Relaxed structures: Sn4S3Se3Te2

One point defect at a time was put into Sn4S3Se3Te2: Sn vacancy (next to 2 S and 4 Se); Sn vacancy (next to 1 S, 2 Se and 3 Te); Sn-on-Te antisite (site 2 of 2). The perfect cell has 24 atoms. Its lattice was held, and the atoms relaxed.

A neutral Sn vacancy (next to 2 S and 4 Se) in Sn4S3Se3Te2 (Pm), 24-atom cell, relaxed in r2SCAN+D3(BJ):
23
Lattice="6.6195 3.821 -0.0186 -6.6195 3.821 0.0186 -0.0345 3.821 12.5975" pbc="T T T"
S -3.266 3.821 0.174
S 3.152 3.821 0.169
Sn 1.052 3.821 1.706
Sn 4.254 5.645 1.775
Sn -2.366 5.818 1.794
Se -4.702 5.547 2.941
Se 1.918 5.916 2.922
S -1.174 3.821 3.013
S -1.276 7.642 3.058
Se -0.137 1.923 6.022
S -3.285 3.821 5.994
S 3.31 3.821 5.982
Se -0.137 5.719 6.022
Sn -4.489 5.741 7.311
Sn 2.131 5.722 7.293
Sn -1.212 3.821 7.676
Sn -1.168 7.642 7.672
Te 1.796 7.642 9.364
Te -4.822 7.642 9.467
Te -1.934 6.215 10.759
Te -1.934 9.069 10.759
Se -0.22 5.653 12.517
Se -0.22 9.631 12.517

A neutral Sn vacancy (next to 2 S and 4 Se) in Sn4S3Se3Te2 (Pm), 24-atom cell, relaxed in rVV10:
23
Lattice="6.7559 3.8956 -0.0168 -6.7559 3.8956 0.0168 -0.0322 3.8956 12.4512" pbc="T T T"
S -3.353 3.896 0.22
S 3.252 3.896 0.173
Sn 1.111 3.896 1.733
Sn 4.396 5.76 1.817
Sn -2.36 5.926 1.833
Se -4.763 5.638 3.011
Se 1.993 6.049 2.994
S -1.146 3.896 3.083
S -1.225 7.791 3.116
S -3.369 3.896 5.839
S 3.347 3.896 5.817
Se -0.157 1.977 5.851
Se -0.157 5.814 5.851
Sn 2.15 5.835 7.178
Sn -4.605 5.852 7.195
Sn -1.228 7.791 7.487
Sn -1.27 3.896 7.566
Te 1.853 7.791 9.323
Te -4.991 7.791 9.421
Te -2.033 6.321 10.588
Te -2.033 9.261 10.588
Se -0.207 5.746 12.314
Se -0.207 9.837 12.314

A neutral Sn-on-Te antisite (site 2 of 2) in Sn4S3Se3Te2 (Pm), 24-atom cell, relaxed in r2SCAN+D3(BJ):
24
Lattice="6.6195 3.821 -0.0186 -6.6195 3.821 0.0186 -0.0345 3.821 12.5975" pbc="T T T"
Se -0.005 1.91 0.016
Se -0.055 5.731 0.028
S -3.238 3.732 0.23
S 3.381 3.91 0.211
Sn -5.496 3.813 1.6
Sn 1.124 3.829 1.581
Sn -2.122 1.91 1.76
Sn -2.118 5.731 1.786
S -0.985 3.781 3.113
S -0.985 7.682 3.113
Se -4.443 5.731 3.176
Se 2.215 5.731 3.169
S -3.121 3.869 5.852
S -3.121 7.594 5.852
Se 0.023 5.731 6.085
Se -6.579 5.731 6.265
Sn 2.463 5.731 6.785
Sn -4.173 5.731 7.487
Sn -1.134 3.832 7.755
Sn -1.134 7.631 7.755
Te 3.314 5.731 9.431
Te -5.408 7.313 9.912
Te 1.212 7.971 9.893
Sn -3.024 5.731 10.615

A neutral Sn-on-Te antisite (site 2 of 2) in Sn4S3Se3Te2 (Pm), 24-atom cell, relaxed in rVV10:
24
Lattice="6.7559 3.8956 -0.0168 -6.7559 3.8956 0.0168 -0.0322 3.8956 12.4512" pbc="T T T"
S -3.26 3.791 0.174
S 3.496 4 0.157
Sn -5.605 3.885 1.537
Sn 1.151 3.906 1.52
Sn -2.128 1.948 1.823
Sn -2.129 5.843 1.826
S -0.953 3.859 3.169
Se -4.547 5.843 3.167
Se 2.245 5.843 3.173
S -0.953 7.827 3.169
S -3.176 3.973 5.716
S -3.176 7.714 5.716
Se -0.043 5.843 6.015
Se -0.016 1.948 6.1
Sn 2.506 5.843 6.587
Sn -4.307 5.843 7.354
Sn -1.144 3.883 7.705
Sn -1.144 7.803 7.705
Te 3.254 5.843 9.375
Te -5.489 7.536 9.899
Te 1.267 8.046 9.882
Sn -2.981 5.843 10.599
Se -0.146 9.739 12.302
Se -0.102 5.843 12.358
